Relaxed structures: Mo4S3Te5

In Mo4S3Te5, one S atom in 6 (site 1 of 3) was replaced by Se, Sb or I. All runs used one cell of 24 atoms, in which the atoms and the lattice relaxed.

Mo4S3Te5 (P1), relaxed in r2SCAN+rVV10 (VASP):
24
Lattice="-1.2182 3.3988 5.7544 1.2181 3.4005 -5.7554 -12.7975 -1.6988 -5.6913" pbc="T T T"
S -10.247 1.702 -9.179
Mo -9.221 1.702 -7.01
Te -11.241 0.002 -6.368
Te -11.241 3.402 -6.369
Te -3.918 1.7 -5.827
Te -7.659 3.402 -5.612
Mo -2.283 3.4 -4.482
Mo -9.846 0.001 -4.022
Mo -9.846 3.401 -4.023
S -11.465 1.701 -3.424
Te -4.521 -0.001 -2.949
Te -4.521 3.399 -2.949
Te -8.167 1.701 -2.725
Te -8.167 5.1 -2.726
S -1.267 3.399 -2.265
Mo -2.89 1.699 -1.599
Mo -2.891 5.099 -1.6
Mo -10.439 1.702 -1.255
Te -5.136 1.699 -0.072
Te -8.877 3.402 0.143
S -1.872 1.699 0.623
S -1.872 5.099 0.623
Mo -3.501 3.399 1.273
S -2.485 3.399 3.489

Mo4S3Te5 (P1), relaxed in rev-vdW-DF2 (VASP):
24
Lattice="-1.2145 3.3921 5.7382 1.2148 3.3933 -5.7389 -12.6754 -1.6964 -5.6571" pbc="T T T"
S -10.164 1.697 -9.14
Mo -9.12 1.697 -6.972
Te -11.156 0 -6.34
Te -11.156 3.393 -6.341
Te -3.917 1.697 -5.812
Te -7.538 3.393 -5.575
Mo -2.26 3.393 -4.467
Mo -9.748 0 -3.997
Mo -9.748 3.392 -3.997
S -11.379 1.696 -3.401
Te -4.517 0 -2.942
Te -4.517 3.393 -2.943
Te -8.05 1.696 -2.701
Te -8.05 5.089 -2.701
S -1.234 3.393 -2.253
Mo -2.867 1.696 -1.591
Mo -2.867 5.089 -1.591
Mo -10.334 1.696 -1.233
Te -5.131 1.696 -0.074
Te -8.753 3.393 0.163
S -1.836 1.696 0.629
S -1.836 5.089 0.629
Mo -3.475 3.392 1.272
S -2.449 3.392 3.486

Se substituting for S (site 1 of 3) in Mo4S3Te5 (P1), 1 in 6, relaxed in r2SCAN+rVV10 (VASP):
24
Lattice="-1.2467 3.4079 5.761 1.2565 3.4097 -5.7599 -12.8399 -1.7232 -5.6259" pbc="T T T"
S -10.229 1.693 -9.172
Mo -9.217 1.689 -6.994
Te -11.246 -0.011 -6.36
Te -11.234 3.398 -6.368
Te -3.888 1.702 -5.784
Te -7.664 3.393 -5.589
Mo -2.299 3.429 -4.425
Mo -9.863 -0.014 -4.005
Mo -9.86 3.395 -4.006
S -11.481 1.692 -3.412
Te -4.558 -0.002 -2.914
Te -4.553 3.406 -2.914
Te -8.192 1.689 -2.701
Te -8.186 5.095 -2.699
S -1.301 3.401 -2.21
Mo -2.931 1.699 -1.554
Mo -2.913 5.108 -1.576
Mo -10.468 1.692 -1.233
Te -5.186 1.702 -0.037
Te -8.913 3.393 0.174
S -1.92 1.697 0.675
Se -1.757 5.105 0.719
Mo -3.551 3.379 1.336
S -2.553 3.401 3.55

Se substituting for S (site 1 of 3) in Mo4S3Te5 (P1), 1 in 6, relaxed in rev-vdW-DF2 (VASP):
24
Lattice="-1.2492 3.4013 5.7456 1.2467 3.4023 -5.7467 -12.7122 -1.6948 -5.5926" pbc="T T T"
S -10.147 1.706 -9.138
Mo -9.119 1.704 -6.961
Te -11.16 0.005 -6.334
Te -11.153 3.407 -6.344
Te -3.889 1.701 -5.77
Te -7.55 3.408 -5.556
Mo -2.283 3.427 -4.412
Mo -9.763 0.005 -3.981
Mo -9.765 3.407 -3.984
S -11.394 1.706 -3.392
Te -4.552 0.001 -2.907
Te -4.553 3.401 -2.908
Te -8.078 1.708 -2.676
Te -8.078 5.107 -2.675
S -1.274 3.403 -2.199
Mo -2.899 5.103 -1.568
Mo -2.91 1.702 -1.546
Mo -10.366 1.709 -1.214
Te -5.183 1.7 -0.038
Te -8.795 3.408 0.193
S -1.887 1.702 0.68
Se -1.726 5.103 0.725
Mo -3.531 3.377 1.335
S -2.522 3.403 3.547

Sb substituting for S (site 1 of 3) in Mo4S3Te5 (P1), 1 in 6, relaxed in r2SCAN+rVV10 (VASP):
24
Lattice="-1.5862 3.4361 5.7284 1.5866 3.4354 -5.7275 -12.6278 -1.7193 -4.737" pbc="T T T"
S -9.723 1.716 -8.97
Mo -8.865 1.717 -6.736
Te -10.895 0.002 -6.19
Te -10.904 3.437 -6.203
Te -3.563 1.714 -5.207
Te -7.402 3.436 -5.234
Mo -9.68 3.439 -3.756
Mo -2.13 3.487 -3.751
Mo -9.677 0.001 -3.739
S -11.309 1.724 -3.242
Te -4.486 0.008 -2.376
Te -4.486 3.419 -2.376
Te -8.09 1.723 -2.349
Te -8.086 5.152 -2.346
S -1.304 3.422 -1.489
Mo -10.452 1.722 -1.006
Mo -2.906 5.149 -0.984
Mo -2.933 1.716 -0.912
Te -5.278 1.714 0.479
Te -8.993 3.439 0.5
S -2.067 1.716 1.366
Sb -1.688 5.152 1.471
Mo -3.718 3.377 1.976
S -2.892 3.446 4.239

Sb substituting for S (site 1 of 3) in Mo4S3Te5 (P1), 1 in 6, relaxed in rev-vdW-DF2 (VASP):
24
Lattice="-1.5717 3.4276 5.7144 1.5734 3.4275 -5.7134 -12.5209 -1.7176 -4.7262" pbc="T T T"
S -9.66 1.706 -8.937
Mo -8.783 1.71 -6.705
Te -10.825 -0.001 -6.16
Te -10.835 3.426 -6.181
Te -3.578 1.711 -5.212
Te -7.295 3.425 -5.205
Mo -2.117 3.478 -3.758
Mo -9.59 -0.003 -3.715
Mo -9.591 3.428 -3.737
S -11.231 1.719 -3.223
Te -4.488 0.009 -2.388
Te -4.487 3.412 -2.388
Te -7.98 1.717 -2.328
Te -7.975 5.136 -2.324
S -1.278 3.414 -1.496
Mo -10.355 1.715 -0.989
Mo -2.889 5.137 -0.993
Mo -2.913 1.712 -0.922
Te -5.274 1.71 0.462
Te -8.873 3.428 0.517
S -2.029 1.713 1.353
Sb -1.642 5.141 1.453
Mo -3.691 3.371 1.956
S -2.852 3.438 4.218

I substituting for S (site 1 of 3) in Mo4S3Te5 (P1), 1 in 6, relaxed in r2SCAN+rVV10 (VASP):
24
Lattice="-1.3391 3.432 5.7791 1.3364 3.4296 -5.7773 -12.9428 -1.711 -5.4151" pbc="T T T"
S -10.177 1.721 -9.142
Mo -9.215 1.713 -6.941
Te -11.244 0.002 -6.325
Te -11.234 3.434 -6.341
Te -3.833 1.719 -5.654
Te -7.693 3.434 -5.512
Mo -2.355 3.527 -4.223
Mo -9.897 0.003 -3.944
Mo -9.904 3.435 -3.943
S -11.515 1.716 -3.365
Te -4.649 0.002 -2.802
Te -4.67 3.428 -2.805
Te -8.254 1.722 -2.612
Te -8.255 5.149 -2.608
S -1.388 3.419 -2.035
Mo -2.987 5.123 -1.518
Mo -3.042 1.733 -1.422
Mo -10.551 1.726 -1.164
Te -5.319 1.718 0.084
Te -9.024 3.437 0.27
S -2.056 1.715 0.83
I -1.647 5.152 0.947
Mo -3.685 3.34 1.529
S -2.753 3.437 3.736

I substituting for S (site 1 of 3) in Mo4S3Te5 (P1), 1 in 6, relaxed in rev-vdW-DF2 (VASP):
24
Lattice="-1.4386 3.4213 5.7305 1.4371 3.422 -5.7303 -12.8264 -1.7073 -5.1186" pbc="T T T"
S -9.973 1.722 -9.046
Mo -9.04 1.711 -6.828
Te -11.089 0.002 -6.257
Te -11.094 3.425 -6.271
Te -3.793 1.713 -5.447
Te -7.519 3.424 -5.37
Mo -2.305 3.519 -4.001
Mo -9.771 0.002 -3.858
Mo -9.782 3.427 -3.858
S -11.409 1.708 -3.315
Te -4.654 0.002 -2.627
Te -4.668 3.418 -2.63
Te -8.136 1.717 -2.493
Te -8.135 5.135 -2.49
S -1.383 3.411 -1.787
Mo -2.999 5.118 -1.304
Mo -3.05 1.721 -1.208
Mo -10.476 1.716 -1.097
Te -5.374 1.712 0.239
Te -8.95 3.427 0.359
S -2.076 1.71 1.053
I -1.682 5.136 1.162
Mo -3.738 3.328 1.713
S -2.839 3.428 3.938
